Relaxed structures: MgO

In MgO, one O atom in 16 was replaced by N, F or P. All runs used one cell of 32 atoms, in which the atoms and the lattice relaxed.

N substituting for O in MgO (Fm-3m), 1 in 16, spin-polarized, relaxed in PBEsol (VASP):
{"group": "Im-3m", "cell": {"a": 8.447}, "sites": [["Mg", "8c", 0.25, 0.25, 0.25], ["Mg", "12d", 0, 0.25, 0.5], ["Mg", "12e", 0, 0, 0.2518], ["N", "2a", 0, 0, 0], ["O", "6b", 0, 0, 0.5], ["O", "24h", 0, 0.2512, 0.2512]]}

F substituting for O in MgO (Fm-3m), 1 in 16, spin-polarized, relaxed in PBEsol (VASP):
{"group": "Im-3m", "cell": {"a": 8.515}, "sites": [["F", "2a", 0, 0, 0], ["Mg", "8c", 0.25, 0.25, 0.25], ["Mg", "12d", 0, 0.25, 0.5], ["Mg", "12e", 0, 0, 0.2606], ["O", "6b", 0, 0, 0.5], ["O", "24h", 0, 0.2489, 0.2489]]}

P substituting for O in MgO (Fm-3m), 1 in 16, spin-polarized, relaxed in PBEsol (VASP):
{"group": "Im-3m", "cell": {"a": 8.615}, "sites": [["Mg", "8c", 0.25, 0.25, 0.25], ["Mg", "12d", 0, 0.25, 0.5], ["Mg", "12e", 0, 0, 0.2711], ["O", "6b", 0, 0, 0.5], ["O", "24h", 0, 0.2557, 0.2557], ["P", "2a", 0, 0, 0]]}

P substituting for O in MgO (Fm-3m), 1 in 16, spin-polarized, relaxed in r2SCAN (VASP):
{"group": "Im-3m", "cell": {"a": 8.589}, "sites": [["Mg", "8c", 0.25, 0.25, 0.25], ["Mg", "12d", 0, 0.25, 0.5], ["Mg", "12e", 0, 0, 0.2711], ["O", "6b", 0, 0, 0.5], ["O", "24h", 0, 0.2558, 0.2558], ["P", "2a", 0, 0, 0]]}
